VZn3 (P63/mmc)

This crystal was built from TiZn3 (P63/mmc) by replacing Ti by V.

Structure relaxed by r2SCAN in our DFT code. Also run on that structure: the hybrid HSE06 (our DFT code) and LDA+SOC (VASP). Relaxed separately: PBEsol (our DFT code).

Computing times, on virtual CPUs of a shared AMD EPYC server
Method | k-points | One run
r2SCAN (our DFT code) | 7×7×8 | 59 s on 1 CPU
PBEsol (our DFT code) | 7×7×8 | 38 s on 1 CPU
LDA+SOC (VASP) | 7×7×8 | not given
TPSS (VASP) | 7×7×8 | not given
SCAN+rVV10 (VASP) | 7×7×8 | not given
HSE06 (our DFT code) | 6×6×7 | 43 s on 8 CPUs
PBEsol+DMFT (w2dynamics) | 10×10×10 | not given
One run is the wall time to compute the 8-atom cell from scratch, at fixed geometry with those k-points, plus any analysis of its bands, orbitals and charges, which differs between methods. DMFT's k-points and times are for primitive cells, which can have fewer atoms, and one run covers its bands and all the iterations of its loop.

r2SCAN tends to overstate a metal's moments. HSE06 tends to make a metal's bands too wide and its moments too large, so a GGA is often nearer to measurement. The density of states is a broadened average over interpolated bands, and can be 20% or more from the value at the Fermi level itself. Bulk VZn3 was computed with parallel spins. At its relaxed geometry under PBEsol, the lower of two antiparallel starts ends within 15 meV per magnetic atom, so the true order is left open. That test may not hold for r2SCAN, which finds much larger moments.

Hexagonal, P63/mmc (No. 194), with a = 5.409 Å, c = 4.348 Å
V 2c (1/3, 2/3, 1/4)
Zn 6h (0.3351, 0.1676, 1/4)

At 0 K, PBEsol finds no imaginary vibration at the zone centre.

Property | Method and value
Formation energy (eV/atom) | r2SCAN gives −0.022, PBEsol gives 0.019
Spin moment per atom (μB) | r2SCAN gives 0.30, HSE06 gives 0.33, PBEsol gives 0.19, LDA+SOC gives 0.17
Volume per atom (Å³) | r2SCAN gives 13.77, PBEsol gives 13.41
Bulk modulus (GPa) | PBEsol gives 127
Density of states at E_F (states/eV per atom) | r2SCAN gives 0.35, HSE06 gives 0.22, PBEsol gives 0.57, LDA+SOC gives 0.68
Shear modulus (GPa) | PBEsol gives 61
Debye temperature from elasticity (K) | PBEsol gives 393
Highest phonon at Γ (cm⁻¹) | PBEsol gives 288

It has no band gap in r2SCAN, and the states at the Fermi level are mainly V d. It has none in HSE06 either. Dynamical mean-field theory (PBEsol+DMFT in w2dynamics; U = 4.9 eV and J = 0.64 eV on V d) describes the paramagnet at 600 K. Such results depend on U and J. The paramagnet is a metal whose carriers scatter strongly off the large moments of V, so no mass enhancement is given. It has unscreened d moments of up to 2.0 μB.